Relaxed structures: CaMoO4

In CaMoO4, one O atom in 16 was replaced by Si or Ge. All runs used one cell of 24 atoms, in which the atoms and the lattice relaxed.

Si substituting for O in CaMoO4 (I41/a), 1 in 16, spin-polarized, relaxed in HSE06:
24
Lattice="-2.8807 -2.8524 6.2364 -2.2731 -2.4874 -5.8053 5.2111 -5.4459 -0.0887" pbc="T T T"
O 1.383 -6.991 -3.991
O -1.27 -3.303 -3.849
Ca 2.649 -5.181 -2.817
O 1.311 -8.96 -1.959
O -0.563 -6.8 -1.815
Si 0.536 -3.231 -1.341
O 1.934 -6.626 -0.78
O -0.977 -3.756 -0.799
O 1.335 -1.98 -0.558
Mo -2.55 -2.675 -0.111
Ca -0.085 -0.203 -0.01
Mo 2.541 -3.319 0.281
Ca -0.111 -5.764 0.458
O -3.526 -3.851 0.869
O -1.402 -1.89 1.06
O -1.61 -7.264 1.325
O 1.27 -4.024 1.352
O 1.264 -6.52 2.278
O -1.178 -4.617 2.294
Mo -2.867 -4.964 2.724
Ca -0.07 -2.639 2.774
Mo 2.492 -5.433 2.911
O -3.58 -3.773 3.95
O 0.702 -6.986 5.346

Si substituting for O in CaMoO4 (I41/a), 1 in 16, spin-polarized, relaxed in r2SCAN:
24
Lattice="-2.8541 -2.8577 6.177 -2.2997 -2.4636 -5.7589 5.1957 -5.4095 -0.0514" pbc="T T T"
O 1.383 -6.941 -3.951
O -1.305 -3.316 -3.819
Ca 2.624 -5.153 -2.789
O 1.297 -8.908 -1.89
O -0.611 -6.745 -1.766
Si 0.532 -3.243 -1.337
O 1.909 -6.547 -0.757
O -0.991 -3.759 -0.792
O 1.321 -1.965 -0.567
Mo -2.56 -2.65 -0.115
Ca -0.094 -0.195 -0.014
Mo 2.548 -3.284 0.295
Ca -0.106 -5.727 0.454
O -3.548 -3.827 0.878
O -1.407 -1.879 1.071
O -1.638 -7.179 1.356
O 1.279 -4.018 1.375
O 1.263 -6.52 2.261
O -1.153 -4.595 2.274
Mo -2.853 -4.983 2.685
Ca -0.052 -2.646 2.818
Mo 2.487 -5.413 2.905
O -3.574 -3.788 3.92
O 0.75 -6.926 5.275

Ge substituting for O in CaMoO4 (I41/a), 1 in 16, relaxed in HSE06:
24
Lattice="-2.4058 -3.1066 5.9468 -2.6339 -2.1412 -5.5965 6.1624 -6.3083 0.5158" pbc="T T T"
Mo 0.716 -5.634 -4.961
O -1.515 -2.88 -3.948
O 2.02 -7.596 -3.205
Mo 0.983 -8.445 -2.047
O 1.913 -9.774 -1.305
Ge 0.252 -3.797 -1.283
O -1.748 -3.91 -1.123
O 0.33 -7.342 -0.893
O 2.931 -7.469 -0.45
O 4 -4.802 -0.381
Mo 3.438 -8.96 0.308
Ca 5.808 -6.28 0.422
O -1.407 -2.066 0.806
Ca 0.777 -6.121 1.068
O 2.227 -9.661 1.365
O 1.987 -4.102 1.635
O -0.387 -7.975 1.933
O -0.894 -4.906 2.211
Ca 0.151 -2.723 2.427
O 2.259 -7.012 2.676
Mo -2.506 -5.288 2.87
Ca 1.163 -9.019 3.503
O -3.14 -3.796 3.724
O 0.274 -5.424 5.558

Ge substituting for O in CaMoO4 (I41/a), 1 in 16, relaxed in PBEsol:
24
Lattice="-2.3526 -3.045 5.8245 -2.6629 -2.1956 -5.567 5.9029 -6.069 0.5141" pbc="T T T"
Mo 0.527 -5.539 -5.038
O -1.37 -3.052 -3.978
O 1.817 -7.439 -3.187
Mo 0.726 -8.305 -2.068
O 1.651 -9.631 -1.268
O -1.692 -3.707 -1.203
Ge 0.475 -3.649 -1.106
O -0.072 -7.231 -0.941
O 2.511 -7.179 -0.454
Mo 3.177 -8.655 0.308
Ca 5.687 -6.082 0.424
O -1.372 -1.952 0.778
Ca 0.725 -5.979 0.894
O 2.059 -9.507 1.402
O 1.921 -3.986 1.624
O -0.634 -7.669 1.757
O -0.897 -4.733 2.107
Ca 0.12 -2.641 2.451
O 2.078 -6.868 2.567
Mo -2.448 -5.261 2.811
Ca 0.894 -8.773 3.425
O -3.168 -3.817 3.65
O -0.089 -5.438 5.194
O 1.574 -7.734 5.447
